Relaxed structures: BeTe

A uniaxial stress strained BeTe along [110]. Positive strain is tensile. The atoms and the rest of the lattice relaxed, so that the only stress is the imposed one.

BeTe (F-43m), relaxed in HSE06 (our DFT code):
{"group": "F-43m", "cell": {"a": 5.63}, "sites": [["Be", "4a", 0, 0, 0], ["Te", "4d", 0.25, 0.25, 0.75]]}

BeTe (F-43m), relaxed in GAM (VASP):
{"group": "F-43m", "cell": {"a": 5.737}, "sites": [["Be", "4a", 0, 0, 0], ["Te", "4d", 0.25, 0.25, 0.75]]}

BeTe (F-43m), relaxed in LDA (GPAW):
{"group": "F-43m", "cell": {"a": 5.554}, "sites": [["Be", "4a", 0, 0, 0], ["Te", "4c", 0.25, 0.25, 0.25]]}

BeTe (F-43m), -2.4% uniaxial strain along [110], relaxed in HSE06 (our DFT code):
{"group": "Imm2", "cell": {"a": 3.885, "b": 3.984, "c": 5.678}, "sites": [["Be", "2a", 0, 0, 0.0015], ["Te", "2b", 0, 0.5, 0.2485]]}

BeTe (F-43m), -2.4% uniaxial strain along [110], relaxed in PBEsol (Quantum ESPRESSO):
{"group": "Imm2", "cell": {"a": 3.87, "b": 3.969, "c": 5.658}, "sites": [["Be", "2a", 0, 0, 0.9984], ["Te", "2b", 0, 0.5, 0.7516]]}

BeTe (F-43m), -2.4% uniaxial strain along [110], relaxed in r2SCAN (our DFT code):
{"group": "Imm2", "cell": {"a": 3.904, "b": 4.003, "c": 5.706}, "sites": [["Be", "2a", 0, 0, 0.9986], ["Te", "2b", 0, 0.5, 0.7514]]}

BeTe (F-43m), -2.4% uniaxial strain along [110], relaxed in GAM (VASP):
{"group": "Imm2", "cell": {"a": 3.959, "b": 4.06, "c": 5.781}, "sites": [["Be", "2a", 0, 0, 0.9987], ["Te", "2b", 0, 0.5, 0.7513]]}

BeTe (F-43m), -2.4% uniaxial strain along [110], relaxed in LDA (GPAW):
{"group": "Imm2", "cell": {"a": 3.833, "b": 3.931, "c": 5.605}, "sites": [["Be", "2a", 0, 0, 0.0017], ["Te", "2b", 0, 0.5, 0.2483]]}

BeTe (F-43m), -1.2% uniaxial strain along [110], relaxed in HSE06 (our DFT code):
{"group": "Imm2", "cell": {"a": 3.933, "b": 3.982, "c": 5.654}, "sites": [["Be", "2a", 0, 0, 0.0007], ["Te", "2b", 0, 0.5, 0.2493]]}

BeTe (F-43m), -1.2% uniaxial strain along [110], relaxed in PBEsol (Quantum ESPRESSO):
{"group": "Imm2", "cell": {"a": 3.917, "b": 3.967, "c": 5.633}, "sites": [["Be", "2a", 0, 0, 0.9992], ["Te", "2b", 0, 0.5, 0.7508]]}

BeTe (F-43m), -1.2% uniaxial strain along [110], relaxed in r2SCAN (our DFT code):
{"group": "Imm2", "cell": {"a": 3.952, "b": 4.001, "c": 5.682}, "sites": [["Be", "2a", 0, 0, 0.9993], ["Te", "2b", 0, 0.5, 0.7507]]}

BeTe (F-43m), -1.2% uniaxial strain along [110], relaxed in GAM (VASP):
{"group": "Imm2", "cell": {"a": 4.008, "b": 4.059, "c": 5.759}, "sites": [["Be", "2a", 0, 0, 0.9993], ["Te", "2b", 0, 0.5, 0.7507]]}

BeTe (F-43m), -1.2% uniaxial strain along [110], relaxed in LDA (GPAW):
{"group": "Imm2", "cell": {"a": 3.88, "b": 3.929, "c": 5.579}, "sites": [["Be", "2a", 0, 0, 0.9992], ["Te", "2b", 0, 0.5, 0.7508]]}

BeTe (F-43m), +1.2% uniaxial strain along [110], relaxed in HSE06 (our DFT code):
{"group": "Imm2", "cell": {"a": 3.979, "b": 4.029, "c": 5.605}, "sites": [["Be", "2a", 0, 0, 0.9993], ["Te", "2b", 0, 0.5, 0.7507]]}

BeTe (F-43m), +1.2% uniaxial strain along [110], relaxed in PBEsol (Quantum ESPRESSO):
{"group": "Imm2", "cell": {"a": 3.963, "b": 4.012, "c": 5.581}, "sites": [["Be", "2a", 0, 0, 0.9992], ["Te", "2b", 0, 0.5, 0.7508]]}

BeTe (F-43m), +1.2% uniaxial strain along [110], relaxed in r2SCAN (our DFT code):
{"group": "Imm2", "cell": {"a": 3.999, "b": 4.048, "c": 5.632}, "sites": [["Be", "2a", 0, 0, 0.9993], ["Te", "2b", 0, 0.5, 0.7507]]}

BeTe (F-43m), +1.2% uniaxial strain along [110], relaxed in GAM (VASP):
{"group": "Imm2", "cell": {"a": 4.055, "b": 4.105, "c": 5.715}, "sites": [["Be", "2a", 0, 0, 0.0006], ["Te", "2b", 0, 0.5, 0.2494]]}

BeTe (F-43m), +1.2% uniaxial strain along [110], relaxed in LDA (GPAW):
{"group": "Imm2", "cell": {"a": 3.925, "b": 3.974, "c": 5.527}, "sites": [["Be", "2a", 0, 0, 0.0008], ["Te", "2b", 0, 0.5, 0.2492]]}

BeTe (F-43m), +2.4% uniaxial strain along [110], relaxed in HSE06 (our DFT code):
{"group": "Imm2", "cell": {"a": 3.978, "b": 4.076, "c": 5.58}, "sites": [["Be", "2a", 0, 0, 0.9986], ["Te", "2b", 0, 0.5, 0.7514]]}

BeTe (F-43m), +2.4% uniaxial strain along [110], relaxed in PBEsol (Quantum ESPRESSO):
{"group": "Imm2", "cell": {"a": 3.961, "b": 4.06, "c": 5.554}, "sites": [["Be", "2a", 0, 0, 0.9984], ["Te", "2b", 0, 0.5, 0.7516]]}

BeTe (F-43m), +2.4% uniaxial strain along [110], relaxed in r2SCAN (our DFT code):
{"group": "Imm2", "cell": {"a": 3.998, "b": 4.096, "c": 5.606}, "sites": [["Be", "2a", 0, 0, 0.9987], ["Te", "2b", 0, 0.5, 0.7513]]}

BeTe (F-43m), +2.4% uniaxial strain along [110], relaxed in GAM (VASP):
{"group": "Imm2", "cell": {"a": 4.053, "b": 4.154, "c": 5.692}, "sites": [["Be", "2a", 0, 0, 0.9988], ["Te", "2b", 0, 0.5, 0.7512]]}

BeTe (F-43m), +2.4% uniaxial strain along [110], relaxed in LDA (GPAW):
{"group": "Imm2", "cell": {"a": 3.924, "b": 4.021, "c": 5.5}, "sites": [["Be", "2a", 0, 0, 0.9984], ["Te", "2b", 0, 0.5, 0.7516]]}

BeTe (F-43m), +2.4% uniaxial strain along [110], other dimensions held, relaxed in HSE06 (our DFT code):
{"group": "Imm2", "cell": {"a": 3.981, "b": 4.076, "c": 5.63}, "sites": [["Be", "2a", 0, 0, 0.0013], ["Te", "2b", 0, 0.5, 0.2487]]}

BeTe (F-43m), +2.4% uniaxial strain along [110], other dimensions held, relaxed in LDA (GPAW):
{"group": "Imm2", "cell": {"a": 3.927, "b": 4.021, "c": 5.554}, "sites": [["Be", "2a", 0, 0, 0.0015], ["Te", "2b", 0, 0.5, 0.2485]]}
